Relaxed structures: Co3Pt

One point defect at a time was put into Co3Pt: Co vacancy (site 3 of 3); Pt vacancy. The perfect cell has 32 atoms. Its lattice was held, and the atoms relaxed.

Co3Pt (I4/mmm), spin-polarized, relaxed in r2SCAN:
{"group": "I4/mmm", "cell": {"a": 3.674, "c": 14.441}, "sites": [["Co", "4c", 0, 0.5, 0], ["Co", "4d", 0, 0.5, 0.75], ["Co", "4e", 0, 0, 0.1241], ["Pt", "4e", 0, 0, 0.3745]]}

A neutral Co vacancy (site 3 of 3) in Co3Pt (I4/mmm), 32-atom cell, spin-polarized, relaxed in r2SCAN:
31
Lattice="-7.3476 0 0 0 7.3476 0 1.8369 1.8369 -7.2203" pbc="T T T"
Co -3.666 1.837 -7.214
Co -5.51 3.682 -7.214
Co 1.835 7.34 -7.215
Co -0.008 9.182 -7.215
Co -5.511 1.837 -5.413
Co -1.837 1.837 -5.4
Pt -3.644 3.703 -5.426
Pt -0.03 3.704 -5.422
Co -5.51 5.511 -5.4
Pt -3.644 7.318 -5.422
Pt -0.03 7.318 -5.423
Co -3.673 1.84 -3.621
Co -0.001 1.835 -3.62
Co -5.508 3.675 -3.621
Co -1.841 3.669 -3.617
Co -3.679 5.507 -3.617
Co 0.007 5.512 -3.615
Co -5.512 7.347 -3.62
Co -1.836 7.354 -3.615
Pt -5.51 1.837 -1.806
Pt -1.836 1.837 -1.805
Co -3.675 3.673 -1.778
Co 0.001 3.673 -1.794
Pt -5.511 5.511 -1.805
Pt -1.836 5.511 -1.82
Co -3.675 7.349 -1.794
Co 0.001 7.349 -1.797
Co -3.674 1.834 -0.001
Co -5.514 3.673 -0.001
Co -1.836 3.676 -0.002
Co -3.672 5.511 -0.002

A neutral Co vacancy (site 3 of 3) in Co3Pt (I4/mmm), 32-atom cell, spin-polarized, relaxed in PBEsol (doubtful: it relaxed to a cell whose proportions differ from the given one's by over 8%):
31
Lattice="-7.2142 0 0 0 7.2142 0 1.8035 1.8035 -7.216" pbc="T T T"
Co -0.008 1.802 -7.208
Co 1.801 3.615 -7.215
Co 1.802 7.206 -7.208
Co -3.599 9.015 -7.215
Co -5.411 1.804 -5.405
Co -1.804 1.803 -5.412
Pt -3.574 3.64 -5.416
Pt -0.032 3.639 -5.411
Co -5.411 5.411 -5.412
Pt -3.575 7.182 -5.411
Pt -0.033 7.181 -5.411
Co -3.607 1.811 -3.618
Co -0.001 1.805 -3.614
Co -5.403 3.607 -3.618
Co -1.809 3.608 -3.609
Co -3.606 5.405 -3.609
Co 0.001 5.409 -3.605
Co -5.409 7.213 -3.614
Co -1.805 7.215 -3.605
Pt -5.412 1.802 -1.808
Pt -1.803 1.802 -1.816
Co -3.607 3.607 -1.771
Co 0 3.606 -1.774
Pt -5.412 5.411 -1.816
Pt -1.802 5.412 -1.817
Co -3.608 7.214 -1.774
Co 0.001 7.215 -1.816
Co -3.604 1.779 -0.012
Co -5.435 3.61 -0.012
Co -1.781 3.609 -0.006
Co -3.605 5.434 -0.006

A neutral Pt vacancy in Co3Pt (I4/mmm), 32-atom cell, spin-polarized, relaxed in r2SCAN:
31
Lattice="-7.3476 0 0 0 7.3476 0 1.8369 1.8369 -7.2203" pbc="T T T"
Co -5.518 1.83 -5.44
Co -1.83 1.833 -5.366
Pt -3.668 3.68 -5.409
Pt -0.006 3.683 -5.437
Co -5.515 5.517 -5.366
Co -1.832 5.516 -5.402
Pt -3.665 7.342 -5.437
Pt -0.009 7.338 -5.387
Co -3.678 1.827 -3.613
Co 0.004 1.852 -3.606
Co -5.521 3.669 -3.613
Co -1.829 3.74 -3.564
Co -3.608 5.518 -3.564
Co -5.495 7.352 -3.606
Co -0.073 5.499 -3.549
Co -1.848 7.275 -3.549
Pt -5.509 1.838 -1.798
Pt -1.838 1.837 -1.809
Co -3.613 3.735 -1.819
Co -0.059 3.732 -1.801
Pt -5.51 5.51 -1.809
Co -3.616 7.289 -1.801
Co -0.059 7.288 -1.811
Co -1.837 3.751 -0.067
Co -3.596 5.51 -0.067
Co -0.077 5.508 -0.058
Co -1.84 7.271 -0.058
Co -3.668 1.839 -0.01
Co -0.005 1.841 -0.005
Co -5.509 3.68 -0.01
Co -5.507 7.342 -0.005

A neutral Pt vacancy in Co3Pt (I4/mmm), 32-atom cell, spin-polarized, relaxed in PBEsol (doubtful: it relaxed to a cell whose proportions differ from the given one's by over 8%):
31
Lattice="-7.2142 0 0 0 7.2142 0 1.8035 1.8035 -7.216" pbc="T T T"
Co -3.604 1.816 -7.21
Co -5.398 3.61 -7.21
Co -5.409 1.806 -5.423
Co -1.806 1.807 -5.372
Pt -3.601 3.613 -5.385
Pt -0.006 3.613 -5.438
Co -5.407 5.409 -5.372
Co -1.805 5.409 -5.395
Pt -3.601 7.208 -5.438
Pt -0.005 7.209 -5.413
Co -3.614 1.791 -3.614
Co 0.006 1.811 -3.616
Co -5.423 3.6 -3.614
Co -5.403 7.221 -3.616
Co -1.793 3.677 -3.548
Co -3.538 5.421 -3.548
Co -0.07 5.406 -3.548
Co -1.808 7.144 -3.548
Pt -5.414 1.8 -1.809
Pt -1.802 1.802 -1.806
Co -3.554 3.66 -1.814
Co -0.053 3.661 -1.804
Pt -5.412 5.413 -1.806
Co -3.553 7.161 -1.804
Co -0.057 7.157 -1.812
Co -1.807 3.672 -0.067
Co -3.543 5.407 -0.067
Co -0.061 5.408 -0.055
Co -1.806 7.153 -0.055
Co -3.62 1.807 -0.005
Co -5.407 3.595 -0.005
